Relaxed structures: Ta2Mo

In Ta2Mo, a fraction x of the Ta atoms was replaced by Nb. Every composition used one cell of 12 atoms with 8 of these sites, and the atoms and the lattice relaxed.

Ta2Mo (P4/mmm), relaxed in BEEF-vdW (VASP):
{"group": "P4/mmm", "cell": {"a": 3.254, "c": 9.858}, "sites": [["Mo", "2g", 0, 0, 0.1654], ["Ta", "1b", 0, 0, 0.5], ["Ta", "1c", 0.5, 0.5, 0], ["Ta", "2h", 0.5, 0.5, 0.3238]]}

Ta2Mo (P4/mmm), relaxed in r2SCAN+SOC (our DFT code):
{"group": "P4/mmm", "cell": {"a": 3.233, "c": 9.811}, "sites": [["Mo", "2h", 0.5, 0.5, 0.1656], ["Ta", "1a", 0, 0, 0], ["Ta", "1d", 0.5, 0.5, 0.5], ["Ta", "2g", 0, 0, 0.323]]}

Ta2Mo (P4/mmm), relaxed in HSE03 (our DFT code):
{"group": "P4/mmm", "cell": {"a": 3.226, "c": 9.836}, "sites": [["Mo", "2h", 0.5, 0.5, 0.1653], ["Ta", "1a", 0, 0, 0], ["Ta", "1d", 0.5, 0.5, 0.5], ["Ta", "2g", 0, 0, 0.3213]]}

Ta7NbMo4 (I4/mmm), relaxed in PBEsol (our DFT code):
{"group": "I4/mmm", "cell": {"a": 4.545, "c": 19.479}, "sites": [["Mo", "8g", 0, 0.5, 0.0827], ["Nb", "2a", 0, 0, 0], ["Ta", "2b", 0, 0, 0.5], ["Ta", "4d", 0, 0.5, 0.25], ["Ta", "4e", 0, 0, 0.1623], ["Ta", "4e", 0, 0, 0.3381]]}

Ta7NbMo4 (I4/mmm), relaxed in BEEF-vdW (VASP):
{"group": "I4/mmm", "cell": {"a": 4.602, "c": 19.719}, "sites": [["Mo", "8g", 0, 0.5, 0.0826], ["Nb", "2a", 0, 0, 0], ["Ta", "2b", 0, 0, 0.5], ["Ta", "4d", 0, 0.5, 0.25], ["Ta", "4e", 0, 0, 0.1621], ["Ta", "4e", 0, 0, 0.3383]]}

Ta7NbMo4 (I4/mmm), relaxed in HSE03 (our DFT code):
{"group": "I4/mmm", "cell": {"a": 4.56, "c": 19.682}, "sites": [["Mo", "8g", 0, 0.5, 0.0825], ["Nb", "2a", 0, 0, 0], ["Ta", "2b", 0, 0, 0.5], ["Ta", "4d", 0, 0.5, 0.25], ["Ta", "4e", 0, 0, 0.1608], ["Ta", "4e", 0, 0, 0.3396]]}

Ta3Nb5Mo4 (I4/mmm), relaxed in PBEsol (our DFT code):
{"group": "I4/mmm", "cell": {"a": 4.538, "c": 19.465}, "sites": [["Mo", "8g", 0, 0.5, 0.0827], ["Nb", "2a", 0, 0, 0], ["Nb", "4e", 0, 0, 0.1627], ["Nb", "4e", 0, 0, 0.3377], ["Ta", "2b", 0, 0, 0.5], ["Ta", "4d", 0, 0.5, 0.25]]}

Ta3Nb5Mo4 (I4/mmm), relaxed in optB88-vdW (VASP):
{"group": "I4/mmm", "cell": {"a": 4.592, "c": 19.688}, "sites": [["Mo", "8g", 0, 0.5, 0.0825], ["Nb", "2a", 0, 0, 0], ["Nb", "4e", 0, 0, 0.1628], ["Nb", "4e", 0, 0, 0.3377], ["Ta", "2b", 0, 0, 0.5], ["Ta", "4d", 0, 0.5, 0.25]]}

Ta3Nb5Mo4 (I4/mmm), relaxed in BEEF-vdW (VASP):
{"group": "I4/mmm", "cell": {"a": 4.595, "c": 19.713}, "sites": [["Mo", "8g", 0, 0.5, 0.0828], ["Nb", "2a", 0, 0, 0], ["Nb", "4e", 0, 0, 0.1625], ["Nb", "4e", 0, 0, 0.3379], ["Ta", "2b", 0, 0, 0.5], ["Ta", "4d", 0, 0.5, 0.25]]}

Ta3Nb5Mo4 (I4/mmm), relaxed in r2SCAN+SOC (our DFT code):
{"group": "I4/mmm", "cell": {"a": 4.573, "c": 19.624}, "sites": [["Mo", "8g", 0, 0.5, 0.0828], ["Nb", "2a", 0, 0, 0], ["Nb", "4e", 0, 0, 0.1623], ["Nb", "4e", 0, 0, 0.3381], ["Ta", "2b", 0, 0, 0.5], ["Ta", "4d", 0, 0.5, 0.25]]}

Ta3Nb5Mo4 (I4/mmm), relaxed in HSE03 (our DFT code):
{"group": "I4/mmm", "cell": {"a": 4.558, "c": 19.618}, "sites": [["Mo", "8g", 0, 0.5, 0.0829], ["Nb", "2a", 0, 0, 0], ["Nb", "4e", 0, 0, 0.1614], ["Nb", "4e", 0, 0, 0.339], ["Ta", "2b", 0, 0, 0.5], ["Ta", "4d", 0, 0.5, 0.25]]}

Ta3Nb5Mo4 (I4/mmm), relaxed in HSE06 (our DFT code):
{"group": "I4/mmm", "cell": {"a": 4.556, "c": 19.607}, "sites": [["Mo", "8g", 0, 0.5, 0.0829], ["Nb", "2a", 0, 0, 0], ["Nb", "4e", 0, 0, 0.1612], ["Nb", "4e", 0, 0, 0.3392], ["Ta", "2b", 0, 0, 0.5], ["Ta", "4d", 0, 0.5, 0.25]]}

TaNb7Mo4 (I4/mmm), relaxed in PBEsol (our DFT code):
{"group": "I4/mmm", "cell": {"a": 4.539, "c": 19.44}, "sites": [["Mo", "4e", 0, 0, 0.1671], ["Mo", "4e", 0, 0, 0.3323], ["Nb", "2b", 0, 0, 0.5], ["Nb", "4d", 0, 0.5, 0.25], ["Nb", "8g", 0, 0.5, 0.0873], ["Ta", "2a", 0, 0, 0]]}

TaNb7Mo4 (I4/mmm), relaxed in BEEF-vdW (VASP):
{"group": "I4/mmm", "cell": {"a": 4.595, "c": 19.688}, "sites": [["Mo", "4e", 0, 0, 0.167], ["Mo", "4e", 0, 0, 0.3323], ["Nb", "2b", 0, 0, 0.5], ["Nb", "4d", 0, 0.5, 0.25], ["Nb", "8g", 0, 0.5, 0.0874], ["Ta", "2a", 0, 0, 0]]}

TaNb7Mo4 (I4/mmm), relaxed in HSE03 (our DFT code):
{"group": "I4/mmm", "cell": {"a": 4.555, "c": 19.596}, "sites": [["Mo", "4e", 0, 0, 0.167], ["Mo", "4e", 0, 0, 0.3323], ["Nb", "2b", 0, 0, 0.5], ["Nb", "4d", 0, 0.5, 0.25], ["Nb", "8g", 0, 0.5, 0.0884], ["Ta", "2a", 0, 0, 0]]}

Nb2Mo (P4/mmm), relaxed in r2SCAN (our DFT code):
{"group": "P4/mmm", "cell": {"a": 3.234, "c": 9.811}, "sites": [["Mo", "2g", 0, 0, 0.1653], ["Nb", "1b", 0, 0, 0.5], ["Nb", "1c", 0.5, 0.5, 0], ["Nb", "2h", 0.5, 0.5, 0.325]]}

Nb2Mo (P4/mmm), relaxed in PBEsol (our DFT code):
{"group": "P4/mmm", "cell": {"a": 3.209, "c": 9.716}, "sites": [["Mo", "2h", 0.5, 0.5, 0.1653], ["Nb", "1a", 0, 0, 0], ["Nb", "1d", 0.5, 0.5, 0.5], ["Nb", "2g", 0, 0, 0.3258]]}

Nb2Mo (P4/mmm), relaxed in BEEF-vdW (VASP):
{"group": "P4/mmm", "cell": {"a": 3.248, "c": 9.839}, "sites": [["Mo", "2g", 0, 0, 0.1652], ["Nb", "1b", 0, 0, 0.5], ["Nb", "1c", 0.5, 0.5, 0], ["Nb", "2h", 0.5, 0.5, 0.3257]]}

Nb2Mo (P4/mmm), relaxed in r2SCAN+SOC (our DFT code):
{"group": "P4/mmm", "cell": {"a": 3.235, "c": 9.805}, "sites": [["Mo", "2g", 0, 0, 0.1653], ["Nb", "1b", 0, 0, 0.5], ["Nb", "1c", 0.5, 0.5, 0], ["Nb", "2h", 0.5, 0.5, 0.3252]]}

Nb2Mo (P4/mmm), relaxed in HSE03 (our DFT code):
{"group": "P4/mmm", "cell": {"a": 3.219, "c": 9.789}, "sites": [["Mo", "2g", 0, 0, 0.1654], ["Nb", "1b", 0, 0, 0.5], ["Nb", "1c", 0.5, 0.5, 0], ["Nb", "2h", 0.5, 0.5, 0.324]]}

Nb2Mo (P4/mmm), relaxed in HSE06 (our DFT code):
{"group": "P4/mmm", "cell": {"a": 3.216, "c": 9.791}, "sites": [["Mo", "2g", 0, 0, 0.1655], ["Nb", "1b", 0, 0, 0.5], ["Nb", "1c", 0.5, 0.5, 0], ["Nb", "2h", 0.5, 0.5, 0.3237]]}
